Relaxed structures: Sr2HfZrO6

In Sr2HfZrO6, every Zr atom was replaced by Ti, Nb or Sn. Each began in the structure of Sr2HfZrO6, and the atoms and the lattice relaxed within its symmetry.

Sr2HfTiO6 (P4/mmm), held on the lattice of Sr2HfZrO6, relaxed in PBEsol (VASP):
{"group": "P4/mmm", "cell": {"a": 4.114, "c": 8.231}, "sites": [["Hf", "1a", 0, 0, 0], ["O", "2e", 0, 0.5, 0.5], ["O", "2f", 0, 0.5, 0], ["O", "2g", 0, 0, 0.2604], ["Sr", "2h", 0.5, 0.5, 0.2642], ["Ti", "1b", 0, 0, 0.5]]}
